Relaxed structures: ZrTiNi2Ge4

Hydrostatic pressure was applied to ZrTiNi2Ge4. The atoms and the lattice relaxed at each pressure.

ZrTiNi2Ge4 (P4mm), relaxed in rev-vdW-DF2 (VASP):
{"group": "P4mm", "cell": {"a": 3.782, "c": 8.661}, "sites": [["Ge", "1a", 0, 0, 0.5626], ["Ge", "1b", 0.5, 0.5, 0.9022], ["Ge", "2c", 0, 0.5, 0.2517], ["Ni", "2c", 0, 0.5, 0.7318], ["Ti", "1b", 0.5, 0.5, 0.4889], ["Zr", "1a", 0, 0, 0.9971]]}

ZrTiNi2Ge4 (P4mm), relaxed in MS0 (VASP):
{"group": "P4mm", "cell": {"a": 3.742, "c": 8.6}, "sites": [["Ge", "1a", 0, 0, 0.5646], ["Ge", "1b", 0.5, 0.5, 0.8987], ["Ge", "2c", 0, 0.5, 0.2514], ["Ni", "2c", 0, 0.5, 0.7323], ["Ti", "1b", 0.5, 0.5, 0.4893], ["Zr", "1a", 0, 0, 0.9978]]}

ZrTiNi2Ge4 (P4mm), relaxed in HISS (our DFT code):
{"group": "P4mm", "cell": {"a": 3.761, "c": 8.504}, "sites": [["Ge", "1a", 0, 0, 0.5674], ["Ge", "1b", 0.5, 0.5, 0.8952], ["Ge", "2c", 0, 0.5, 0.2546], ["Ni", "2c", 0, 0.5, 0.7293], ["Ti", "1b", 0.5, 0.5, 0.4915], ["Zr", "1a", 0, 0, 0.9958]]}

ZrTiNi2Ge4 (P4mm), relaxed in LDA (CP2K):
{"group": "P4mm", "cell": {"a": 3.688, "c": 8.558}, "sites": [["Ge", "1a", 0, 0, 0.5642], ["Ge", "1b", 0.5, 0.5, 0.8994], ["Ge", "2c", 0, 0.5, 0.252], ["Ni", "2c", 0, 0.5, 0.7317], ["Ti", "1b", 0.5, 0.5, 0.4876], ["Zr", "1a", 0, 0, 0.9992]]}

ZrTiNi2Ge4 (P4mm), at 5 GPa, relaxed in r2SCAN (our DFT code):
{"group": "P4mm", "cell": {"a": 3.705, "c": 8.618}, "sites": [["Ge", "1a", 0, 0, 0.563], ["Ge", "1b", 0.5, 0.5, 0.8995], ["Ge", "2c", 0, 0.5, 0.2527], ["Ni", "2c", 0, 0.5, 0.7312], ["Ti", "1b", 0.5, 0.5, 0.4867], ["Zr", "1a", 0, 0, 0.0006]]}

ZrTiNi2Ge4 (P4mm), at 5 GPa, relaxed in PBEsol (our DFT code):
{"group": "P4mm", "cell": {"a": 3.69, "c": 8.505}, "sites": [["Ge", "1a", 0, 0, 0.5592], ["Ge", "1b", 0.5, 0.5, 0.9042], ["Ge", "2c", 0, 0.5, 0.252], ["Ni", "2c", 0, 0.5, 0.7317], ["Ti", "1b", 0.5, 0.5, 0.488], ["Zr", "1a", 0, 0, 0.9989]]}

ZrTiNi2Ge4 (P4mm), at 5 GPa, relaxed in rev-vdW-DF2 (VASP):
{"group": "P4mm", "cell": {"a": 3.738, "c": 8.546}, "sites": [["Ge", "1a", 0, 0, 0.5595], ["Ge", "1b", 0.5, 0.5, 0.905], ["Ge", "2c", 0, 0.5, 0.2517], ["Ni", "2c", 0, 0.5, 0.7317], ["Ti", "1b", 0.5, 0.5, 0.489], ["Zr", "1a", 0, 0, 0.9974]]}

ZrTiNi2Ge4 (P4mm), at 5 GPa, relaxed in r2SCAN+rVV10 (our DFT code):
{"group": "P4mm", "cell": {"a": 3.695, "c": 8.585}, "sites": [["Ge", "1a", 0, 0, 0.5622], ["Ge", "1b", 0.5, 0.5, 0.9002], ["Ge", "2c", 0, 0.5, 0.2527], ["Ni", "2c", 0, 0.5, 0.7312], ["Ti", "1b", 0.5, 0.5, 0.487], ["Zr", "1a", 0, 0, 0.0003]]}

ZrTiNi2Ge4 (P4mm), at 5 GPa, relaxed in MS0 (VASP):
{"group": "P4mm", "cell": {"a": 3.707, "c": 8.465}, "sites": [["Ge", "1a", 0, 0, 0.5611], ["Ge", "1b", 0.5, 0.5, 0.9023], ["Ge", "2c", 0, 0.5, 0.2518], ["Ni", "2c", 0, 0.5, 0.7318], ["Ti", "1b", 0.5, 0.5, 0.4895], ["Zr", "1a", 0, 0, 0.9975]]}

ZrTiNi2Ge4 (P4mm), at 5 GPa, relaxed in HSE06 (our DFT code):
{"group": "P4mm", "cell": {"a": 3.725, "c": 8.471}, "sites": [["Ge", "1a", 0, 0, 0.5627], ["Ge", "1b", 0.5, 0.5, 0.9002], ["Ge", "2c", 0, 0.5, 0.2532], ["Ni", "2c", 0, 0.5, 0.7304], ["Ti", "1b", 0.5, 0.5, 0.4904], ["Zr", "1a", 0, 0, 0.9972]]}

ZrTiNi2Ge4 (P4mm), at 5 GPa, relaxed in HISS (our DFT code):
{"group": "P4mm", "cell": {"a": 3.721, "c": 8.403}, "sites": [["Ge", "1a", 0, 0, 0.5641], ["Ge", "1b", 0.5, 0.5, 0.8983], ["Ge", "2c", 0, 0.5, 0.2544], ["Ni", "2c", 0, 0.5, 0.7293], ["Ti", "1b", 0.5, 0.5, 0.4917], ["Zr", "1a", 0, 0, 0.9961]]}

ZrTiNi2Ge4 (P4mm), at 5 GPa, relaxed in LDA (CP2K):
{"group": "P4mm", "cell": {"a": 3.65, "c": 8.456}, "sites": [["Ge", "1a", 0, 0, 0.5611], ["Ge", "1b", 0.5, 0.5, 0.9021], ["Ge", "2c", 0, 0.5, 0.252], ["Ni", "2c", 0, 0.5, 0.7316], ["Ti", "1b", 0.5, 0.5, 0.4877], ["Zr", "1a", 0, 0, 0.9995]]}

ZrTiNi2Ge4 (P4mm), at 10 GPa, relaxed in r2SCAN (our DFT code):
{"group": "P4mm", "cell": {"a": 3.67, "c": 8.517}, "sites": [["Ge", "1a", 0, 0, 0.5602], ["Ge", "1b", 0.5, 0.5, 0.902], ["Ge", "2c", 0, 0.5, 0.2528], ["Ni", "2c", 0, 0.5, 0.7312], ["Ti", "1b", 0.5, 0.5, 0.4871], ["Zr", "1a", 0, 0, 0.0005]]}

ZrTiNi2Ge4 (P4mm), at 10 GPa, relaxed in PBEsol (our DFT code):
{"group": "P4mm", "cell": {"a": 3.656, "c": 8.408}, "sites": [["Ge", "1a", 0, 0, 0.5566], ["Ge", "1b", 0.5, 0.5, 0.9067], ["Ge", "2c", 0, 0.5, 0.252], ["Ni", "2c", 0, 0.5, 0.7316], ["Ti", "1b", 0.5, 0.5, 0.4882], ["Zr", "1a", 0, 0, 0.999]]}

ZrTiNi2Ge4 (P4mm), at 10 GPa, relaxed in rev-vdW-DF2 (VASP):
{"group": "P4mm", "cell": {"a": 3.702, "c": 8.445}, "sites": [["Ge", "1a", 0, 0, 0.5568], ["Ge", "1b", 0.5, 0.5, 0.9075], ["Ge", "2c", 0, 0.5, 0.2517], ["Ni", "2c", 0, 0.5, 0.7317], ["Ti", "1b", 0.5, 0.5, 0.4891], ["Zr", "1a", 0, 0, 0.9976]]}

ZrTiNi2Ge4 (P4mm), at 10 GPa, relaxed in r2SCAN+rVV10 (our DFT code):
{"group": "P4mm", "cell": {"a": 3.661, "c": 8.487}, "sites": [["Ge", "1a", 0, 0, 0.5595], ["Ge", "1b", 0.5, 0.5, 0.9027], ["Ge", "2c", 0, 0.5, 0.2527], ["Ni", "2c", 0, 0.5, 0.7312], ["Ti", "1b", 0.5, 0.5, 0.4874], ["Zr", "1a", 0, 0, 0.0003]]}

ZrTiNi2Ge4 (P4mm), at 10 GPa, relaxed in MS0 (VASP):
{"group": "P4mm", "cell": {"a": 3.673, "c": 8.371}, "sites": [["Ge", "1a", 0, 0, 0.5588], ["Ge", "1b", 0.5, 0.5, 0.9031], ["Ge", "2c", 0, 0.5, 0.2528], ["Ni", "2c", 0, 0.5, 0.7312], ["Ti", "1b", 0.5, 0.5, 0.4899], ["Zr", "1a", 0, 0, 0.9979]]}

ZrTiNi2Ge4 (P4mm), at 10 GPa, relaxed in HSE06 (our DFT code):
{"group": "P4mm", "cell": {"a": 3.685, "c": 8.39}, "sites": [["Ge", "1a", 0, 0, 0.5596], ["Ge", "1b", 0.5, 0.5, 0.9033], ["Ge", "2c", 0, 0.5, 0.253], ["Ni", "2c", 0, 0.5, 0.7305], ["Ti", "1b", 0.5, 0.5, 0.4901], ["Zr", "1a", 0, 0, 0.9977]]}

ZrTiNi2Ge4 (P4mm), at 10 GPa, relaxed in HISS (our DFT code):
{"group": "P4mm", "cell": {"a": 3.687, "c": 8.312}, "sites": [["Ge", "1a", 0, 0, 0.5613], ["Ge", "1b", 0.5, 0.5, 0.9009], ["Ge", "2c", 0, 0.5, 0.2542], ["Ni", "2c", 0, 0.5, 0.7294], ["Ti", "1b", 0.5, 0.5, 0.4919], ["Zr", "1a", 0, 0, 0.9962]]}

ZrTiNi2Ge4 (P4mm), at 10 GPa, relaxed in LDA (CP2K):
{"group": "P4mm", "cell": {"a": 3.617, "c": 8.366}, "sites": [["Ge", "1a", 0, 0, 0.5585], ["Ge", "1b", 0.5, 0.5, 0.9046], ["Ge", "2c", 0, 0.5, 0.252], ["Ni", "2c", 0, 0.5, 0.7316], ["Ti", "1b", 0.5, 0.5, 0.4878], ["Zr", "1a", 0, 0, 0.9996]]}

ZrTiNi2Ge4 (P4mm), at 15 GPa, relaxed in r2SCAN (our DFT code):
{"group": "P4mm", "cell": {"a": 3.639, "c": 8.427}, "sites": [["Ge", "1a", 0, 0, 0.5578], ["Ge", "1b", 0.5, 0.5, 0.9043], ["Ge", "2c", 0, 0.5, 0.2528], ["Ni", "2c", 0, 0.5, 0.7312], ["Ti", "1b", 0.5, 0.5, 0.4874], ["Zr", "1a", 0, 0, 0.0004]]}

ZrTiNi2Ge4 (P4mm), at 15 GPa, relaxed in PBEsol (our DFT code):
{"group": "P4mm", "cell": {"a": 3.627, "c": 8.321}, "sites": [["Ge", "1a", 0, 0, 0.5543], ["Ge", "1b", 0.5, 0.5, 0.909], ["Ge", "2c", 0, 0.5, 0.252], ["Ni", "2c", 0, 0.5, 0.7316], ["Ti", "1b", 0.5, 0.5, 0.4884], ["Zr", "1a", 0, 0, 0.9989]]}

ZrTiNi2Ge4 (P4mm), at 15 GPa, relaxed in rev-vdW-DF2 (VASP):
{"group": "P4mm", "cell": {"a": 3.67, "c": 8.356}, "sites": [["Ge", "1a", 0, 0, 0.5545], ["Ge", "1b", 0.5, 0.5, 0.9097], ["Ge", "2c", 0, 0.5, 0.2517], ["Ni", "2c", 0, 0.5, 0.7316], ["Ti", "1b", 0.5, 0.5, 0.4893], ["Zr", "1a", 0, 0, 0.9976]]}

ZrTiNi2Ge4 (P4mm), at 15 GPa, relaxed in r2SCAN+rVV10 (our DFT code):
{"group": "P4mm", "cell": {"a": 3.631, "c": 8.399}, "sites": [["Ge", "1a", 0, 0, 0.5572], ["Ge", "1b", 0.5, 0.5, 0.9049], ["Ge", "2c", 0, 0.5, 0.2527], ["Ni", "2c", 0, 0.5, 0.7312], ["Ti", "1b", 0.5, 0.5, 0.4876], ["Zr", "1a", 0, 0, 0.0002]]}

ZrTiNi2Ge4 (P4mm), at 15 GPa, relaxed in HSE06 (our DFT code):
{"group": "P4mm", "cell": {"a": 3.652, "c": 8.315}, "sites": [["Ge", "1a", 0, 0, 0.557], ["Ge", "1b", 0.5, 0.5, 0.9059], ["Ge", "2c", 0, 0.5, 0.2529], ["Ni", "2c", 0, 0.5, 0.7306], ["Ti", "1b", 0.5, 0.5, 0.4899], ["Zr", "1a", 0, 0, 0.998]]}

ZrTiNi2Ge4 (P4mm), at 15 GPa, relaxed in HISS (our DFT code):
{"group": "P4mm", "cell": {"a": 3.657, "c": 8.231}, "sites": [["Ge", "1a", 0, 0, 0.559], ["Ge", "1b", 0.5, 0.5, 0.9032], ["Ge", "2c", 0, 0.5, 0.2541], ["Ni", "2c", 0, 0.5, 0.7295], ["Ti", "1b", 0.5, 0.5, 0.4921], ["Zr", "1a", 0, 0, 0.9963]]}

ZrTiNi2Ge4 (P4mm), at 15 GPa, relaxed in LDA (CP2K):
{"group": "P4mm", "cell": {"a": 3.589, "c": 8.285}, "sites": [["Ge", "1a", 0, 0, 0.5563], ["Ge", "1b", 0.5, 0.5, 0.9068], ["Ge", "2c", 0, 0.5, 0.252], ["Ni", "2c", 0, 0.5, 0.7316], ["Ti", "1b", 0.5, 0.5, 0.4879], ["Zr", "1a", 0, 0, 0.9996]]}

ZrTiNi2Ge4 (P4mm), at 20 GPa, relaxed in r2SCAN (our DFT code):
{"group": "P4mm", "cell": {"a": 3.612, "c": 8.345}, "sites": [["Ge", "1a", 0, 0, 0.5557], ["Ge", "1b", 0.5, 0.5, 0.9063], ["Ge", "2c", 0, 0.5, 0.2527], ["Ni", "2c", 0, 0.5, 0.7311], ["Ti", "1b", 0.5, 0.5, 0.4876], ["Zr", "1a", 0, 0, 0.0003]]}

ZrTiNi2Ge4 (P4mm), at 20 GPa, relaxed in PBEsol (our DFT code):
{"group": "P4mm", "cell": {"a": 3.6, "c": 8.242}, "sites": [["Ge", "1a", 0, 0, 0.5523], ["Ge", "1b", 0.5, 0.5, 0.911], ["Ge", "2c", 0, 0.5, 0.252], ["Ni", "2c", 0, 0.5, 0.7316], ["Ti", "1b", 0.5, 0.5, 0.4886], ["Zr", "1a", 0, 0, 0.9988]]}

ZrTiNi2Ge4 (P4mm), at 20 GPa, relaxed in rev-vdW-DF2 (VASP):
{"group": "P4mm", "cell": {"a": 3.642, "c": 8.274}, "sites": [["Ge", "1a", 0, 0, 0.5525], ["Ge", "1b", 0.5, 0.5, 0.9117], ["Ge", "2c", 0, 0.5, 0.2516], ["Ni", "2c", 0, 0.5, 0.7316], ["Ti", "1b", 0.5, 0.5, 0.4895], ["Zr", "1a", 0, 0, 0.9975]]}

ZrTiNi2Ge4 (P4mm), at 20 GPa, relaxed in r2SCAN+rVV10 (our DFT code):
{"group": "P4mm", "cell": {"a": 3.605, "c": 8.319}, "sites": [["Ge", "1a", 0, 0, 0.5551], ["Ge", "1b", 0.5, 0.5, 0.9069], ["Ge", "2c", 0, 0.5, 0.2527], ["Ni", "2c", 0, 0.5, 0.7312], ["Ti", "1b", 0.5, 0.5, 0.4879], ["Zr", "1a", 0, 0, 0.0001]]}

ZrTiNi2Ge4 (P4mm), at 20 GPa, relaxed in MS0 (VASP):
{"group": "P4mm", "cell": {"a": 3.603, "c": 8.241}, "sites": [["Ge", "1a", 0, 0, 0.554], ["Ge", "1b", 0.5, 0.5, 0.9086], ["Ge", "2c", 0, 0.5, 0.2525], ["Ni", "2c", 0, 0.5, 0.7309], ["Ti", "1b", 0.5, 0.5, 0.4897], ["Zr", "1a", 0, 0, 0.9986]]}

ZrTiNi2Ge4 (P4mm), at 20 GPa, relaxed in HSE06 (our DFT code):
{"group": "P4mm", "cell": {"a": 3.622, "c": 8.246}, "sites": [["Ge", "1a", 0, 0, 0.5549], ["Ge", "1b", 0.5, 0.5, 0.908], ["Ge", "2c", 0, 0.5, 0.2528], ["Ni", "2c", 0, 0.5, 0.7307], ["Ti", "1b", 0.5, 0.5, 0.4898], ["Zr", "1a", 0, 0, 0.9981]]}

ZrTiNi2Ge4 (P4mm), at 20 GPa, relaxed in HISS (our DFT code):
{"group": "P4mm", "cell": {"a": 3.629, "c": 8.162}, "sites": [["Ge", "1a", 0, 0, 0.5569], ["Ge", "1b", 0.5, 0.5, 0.9053], ["Ge", "2c", 0, 0.5, 0.2539], ["Ni", "2c", 0, 0.5, 0.7296], ["Ti", "1b", 0.5, 0.5, 0.4921], ["Zr", "1a", 0, 0, 0.9964]]}

ZrTiNi2Ge4 (P4mm), at 20 GPa, relaxed in LDA (CP2K):
{"group": "P4mm", "cell": {"a": 3.563, "c": 8.21}, "sites": [["Ge", "1a", 0, 0, 0.5543], ["Ge", "1b", 0.5, 0.5, 0.9088], ["Ge", "2c", 0, 0.5, 0.2519], ["Ni", "2c", 0, 0.5, 0.7316], ["Ti", "1b", 0.5, 0.5, 0.488], ["Zr", "1a", 0, 0, 0.9995]]}
